Relaxed structures: ScAlTa2O8

In ScAlTa2O8, every Sc atom was replaced by La or Lu. Each began in the structure of ScAlTa2O8, and the atoms and the lattice relaxed within its symmetry.

ScAlTa2O8 (Imm2), relaxed in HSE06 (VASP):
{"group": "Imm2", "cell": {"a": 6.584, "b": 6.618, "c": 6.101}, "sites": [["Al", "2a", 0, 0, 0.7516], ["O", "4c", 0.1996, 0.5, 0.7392], ["O", "4c", 0.2052, 0.5, 0.2666], ["O", "4d", 0, 0.1876, 0.9979], ["O", "4d", 0, 0.1921, 0.507], ["Sc", "2b", 0, 0.5, 0.9996], ["Ta", "2a", 0, 0, 0.2381], ["Ta", "2b", 0, 0.5, 0.4894]]}

ScAlTa2O8 (Imm2), relaxed in MS1 (VASP):
{"group": "Imm2", "cell": {"a": 6.616, "b": 6.647, "c": 6.122}, "sites": [["Al", "2a", 0, 0, 0.7504], ["O", "4c", 0.2002, 0.5, 0.7389], ["O", "4c", 0.2055, 0.5, 0.2672], ["O", "4d", 0, 0.1872, 0.9976], ["O", "4d", 0, 0.192, 0.5085], ["Sc", "2b", 0, 0.5, 0.9992], ["Ta", "2a", 0, 0, 0.2371], ["Ta", "2b", 0, 0.5, 0.4889]]}

LaAlTa2O8 (Imm2), relaxed in HSE06 (VASP):
{"group": "Imm2", "cell": {"a": 6.372, "b": 7.003, "c": 7.05}, "sites": [["Al", "2a", 0, 0, 0.8566], ["La", "2b", 0, 0.5, 0.9962], ["O", "4c", 0.1946, 0.5, 0.701], ["O", "4c", 0.2295, 0.5, 0.2879], ["O", "4d", 0, 0.1805, 0.0306], ["O", "4d", 0, 0.2097, 0.4375], ["Ta", "2a", 0, 0, 0.2563], ["Ta", "2b", 0, 0.5, 0.4767]]}

LaAlTa2O8 (Imm2), relaxed in MS1 (VASP):
{"group": "Imm2", "cell": {"a": 6.391, "b": 7.024, "c": 7.077}, "sites": [["Al", "2a", 0, 0, 0.8579], ["La", "2b", 0, 0.5, 0.9951], ["O", "4c", 0.1948, 0.5, 0.7005], ["O", "4c", 0.23, 0.5, 0.2885], ["O", "4d", 0, 0.1815, 0.0303], ["O", "4d", 0, 0.2094, 0.4374], ["Ta", "2a", 0, 0, 0.2576], ["Ta", "2b", 0, 0.5, 0.476]]}

LuAlTa2O8 (Imm2), relaxed in HSE06 (VASP):
{"group": "Imm2", "cell": {"a": 6.626, "b": 6.727, "c": 6.232}, "sites": [["Al", "2a", 0, 0, 0.7557], ["Lu", "2b", 0, 0.5, 0.9997], ["O", "4c", 0.202, 0.5, 0.7284], ["O", "4c", 0.209, 0.5, 0.2759], ["O", "4d", 0, 0.1813, 0.0001], ["O", "4d", 0, 0.1915, 0.5044], ["Ta", "2a", 0, 0, 0.2378], ["Ta", "2b", 0, 0.5, 0.4893]]}

LuAlTa2O8 (Imm2), relaxed in MS1 (VASP):
{"group": "Imm2", "cell": {"a": 6.654, "b": 6.738, "c": 6.228}, "sites": [["Al", "2a", 0, 0, 0.753], ["Lu", "2b", 0, 0.5, 0.9987], ["O", "4c", 0.2025, 0.5, 0.7297], ["O", "4c", 0.2089, 0.5, 0.2754], ["O", "4d", 0, 0.1818, 0.9993], ["O", "4d", 0, 0.1915, 0.507], ["Ta", "2a", 0, 0, 0.2367], ["Ta", "2b", 0, 0.5, 0.4887]]}

LuAlTa2O8 (Imm2), held on the lattice of ScAlTa2O8, relaxed in HSE06 (VASP):
{"group": "Imm2", "cell": {"a": 6.583, "b": 6.618, "c": 6.101}, "sites": [["Al", "2a", 0, 0, 0.7543], ["Lu", "2b", 0, 0.5, 0], ["O", "4c", 0.2034, 0.5, 0.7296], ["O", "4c", 0.2105, 0.5, 0.2745], ["O", "4d", 0, 0.1821, 0.9967], ["O", "4d", 0, 0.1918, 0.5077], ["Ta", "2a", 0, 0, 0.2392], ["Ta", "2b", 0, 0.5, 0.4896]]}

LuAlTa2O8 (Imm2), held on the lattice of ScAlTa2O8, relaxed in MS1 (VASP):
{"group": "Imm2", "cell": {"a": 6.616, "b": 6.647, "c": 6.122}, "sites": [["Al", "2a", 0, 0, 0.7529], ["Lu", "2b", 0, 0.5, 0.9991], ["O", "4c", 0.2034, 0.5, 0.7307], ["O", "4c", 0.2103, 0.5, 0.274], ["O", "4d", 0, 0.1826, 0.9967], ["O", "4d", 0, 0.1918, 0.5091], ["Ta", "2a", 0, 0, 0.2384], ["Ta", "2b", 0, 0.5, 0.4888]]}
